Crystal record: Cu3PS3 (R3c)

This crystal was built from Ag3PS3 (R3c; itself made from Ag3AsS3 by substitution) by replacing Ag by Cu.

Method
We optimised the atoms and lattice with plane-wave r2SCAN in VASP, keeping the symmetry. For comparison we relaxed it with PBEsol (GPAW) and the machine-learned potential PET-OMat-S.

Computing times, on virtual CPUs of a shared Intel Xeon server
Method | k-points | One run
r2SCAN (VASP) | 4×4×4 | not given
PBEsol (GPAW) | 4×4×4 | 1.9 min on 2 CPUs
MS2 (VASP) | 4×4×4 | not given
PET-OMat-S | n/a | under 1 s on 1 CPU
One run is the wall time to compute the 14-atom cell from scratch, at fixed geometry with those k-points, plus any analysis of its bands, orbitals and charges, which differs between methods.

The formation energy's elemental references include orthorhombic P and the S8 molecule.

Structure
The crystal is trigonal (R3c). Its primitive cell in POSCAR format:
Cu3PS3
1.0
5.0325 2.9055 2.7764
-5.0325 2.9055 2.7764
0 -5.8111 2.7764
P S Cu
2 6 6
Direct
0.3709 0.3709 0.3709
0.8709 0.8709 0.8709
0.6041 0.2628 0.59
0.2628 0.59 0.6041
0.7628 0.1041 0.09
0.59 0.6041 0.2628
0.09 0.7628 0.1041
0.1041 0.09 0.7628
0.3498 0.6355 0.9687
0.8498 0.4687 0.1355
0.6355 0.9687 0.3498
0.4687 0.1355 0.8498
0.9687 0.3498 0.6355
0.1355 0.8498 0.4687

Properties
Property | r2SCAN | PBEsol | PET-OMat-S
Band gap (eV) | 1.41 | 0.96 | n/a
Formation energy (eV/atom) | −0.225 | −0.174 | −0.143
Volume per atom (Å³) | 17.40 | 16.74 | 17.71
Bulk modulus (GPa) | n/a | n/a | 46
Harmonic-mean electron mass (m_e) | 0.499 | 0.438 | n/a

In r2SCAN the gap is indirect; the valence edge is mainly Cu d and S p.

Stability
At 0 K, PET-OMat-S finds no imaginary vibration at the zone centre.